Relaxed structures: IrPt

Biaxial strain was applied to IrPt in the (10-10) plane. Positive strain is tensile. Indices refer to the conventional cell of the ordered crystal (R-3m). On the cubic axes of the simpler crystal in which Ir and Pt aren't told apart, (10-10) is of the type {211}. The atoms and the rest of the lattice relaxed, so that the only stress is the imposed one.

IrPt (R-3m), relaxed in r2SCAN+rVV10 (VASP):
{"group": "R-3m", "cell": {"a": 2.761, "c": 13.361}, "sites": [["Ir", "3b", 0, 0, 0.5], ["Pt", "3a", 0, 0, 0]]}

IrPt (R-3m), -1.5% biaxial strain in the (10-10) plane, relaxed in r2SCAN (VASP):
{"group": "C2/m", "cell": {"a": 4.868, "b": 2.725, "c": 4.695, "beta": 110.61}, "sites": [["Ir", "2d", 0, 0.5, 0.5], ["Pt", "2a", 0, 0, 0]]}

IrPt (R-3m), -1.5% biaxial strain in the (10-10) plane, relaxed in PBEsol (VASP):
{"group": "C2/m", "cell": {"a": 4.835, "b": 2.709, "c": 4.671, "beta": 110.6}, "sites": [["Ir", "2d", 0, 0.5, 0.5], ["Pt", "2a", 0, 0, 0]]}

IrPt (R-3m), -1.5% biaxial strain in the (10-10) plane, relaxed in LDA (GPAW):
{"group": "C2/m", "cell": {"a": 4.798, "b": 2.688, "c": 4.638, "beta": 110.57}, "sites": [["Ir", "2d", 0, 0.5, 0.5], ["Pt", "2a", 0, 0, 0]]}

IrPt (R-3m), +1.5% biaxial strain in the (10-10) plane, relaxed in r2SCAN (VASP):
{"group": "C2/m", "cell": {"a": 4.726, "b": 2.808, "c": 4.788, "beta": 108.93}, "sites": [["Ir", "2d", 0, 0.5, 0.5], ["Pt", "2a", 0, 0, 0]]}

IrPt (R-3m), +1.5% biaxial strain in the (10-10) plane, relaxed in PBEsol (VASP):
{"group": "C2/m", "cell": {"a": 4.699, "b": 2.791, "c": 4.761, "beta": 108.89}, "sites": [["Ir", "2d", 0, 0.5, 0.5], ["Pt", "2a", 0, 0, 0]]}

IrPt (R-3m), +1.5% biaxial strain in the (10-10) plane, relaxed in LDA (GPAW):
{"group": "C2/m", "cell": {"a": 4.663, "b": 2.77, "c": 4.729, "beta": 108.87}, "sites": [["Ir", "2d", 0, 0.5, 0.5], ["Pt", "2a", 0, 0, 0]]}

IrPt (R-3m), +3% biaxial strain in the (10-10) plane, relaxed in r2SCAN (VASP):
{"group": "C2/m", "cell": {"a": 4.664, "b": 2.85, "c": 4.839, "beta": 108.23}, "sites": [["Ir", "2d", 0, 0.5, 0.5], ["Pt", "2a", 0, 0, 0]]}

IrPt (R-3m), +3% biaxial strain in the (10-10) plane, relaxed in PBEsol (VASP):
{"group": "C2/m", "cell": {"a": 4.639, "b": 2.832, "c": 4.811, "beta": 108.16}, "sites": [["Ir", "2d", 0, 0.5, 0.5], ["Pt", "2a", 0, 0, 0]]}

IrPt (R-3m), +3% biaxial strain in the (10-10) plane, relaxed in LDA (GPAW):
{"group": "C2/m", "cell": {"a": 4.604, "b": 2.811, "c": 4.779, "beta": 108.16}, "sites": [["Ir", "2d", 0, 0.5, 0.5], ["Pt", "2a", 0, 0, 0]]}

IrPt (R-3m), +3% biaxial strain in the (10-10) plane, relaxed in r2SCAN+rVV10 (VASP):
{"group": "C2/m", "cell": {"a": 4.655, "b": 2.844, "c": 4.829, "beta": 108.21}, "sites": [["Ir", "2d", 0, 0.5, 0.5], ["Pt", "2a", 0, 0, 0]]}

IrPt (R-3m), +3% biaxial strain in the (10-10) plane, other dimensions held, relaxed in r2SCAN (VASP):
{"group": "C2/m", "cell": {"a": 4.792, "b": 2.85, "c": 4.866, "beta": 109.17}, "sites": [["Ir", "2d", 0, 0.5, 0.5], ["Pt", "2a", 0, 0, 0]]}

IrPt (R-3m), +3% biaxial strain in the (10-10) plane, other dimensions held, relaxed in PBEsol (VASP):
{"group": "C2/m", "cell": {"a": 4.763, "b": 2.832, "c": 4.84, "beta": 109.15}, "sites": [["Ir", "2d", 0, 0.5, 0.5], ["Pt", "2a", 0, 0, 0]]}

IrPt (R-3m), +3% biaxial strain in the (10-10) plane, other dimensions held, relaxed in LDA (GPAW):
{"group": "C2/m", "cell": {"a": 4.727, "b": 2.811, "c": 4.806, "beta": 109.14}, "sites": [["Ir", "2d", 0, 0.5, 0.5], ["Pt", "2a", 0, 0, 0]]}
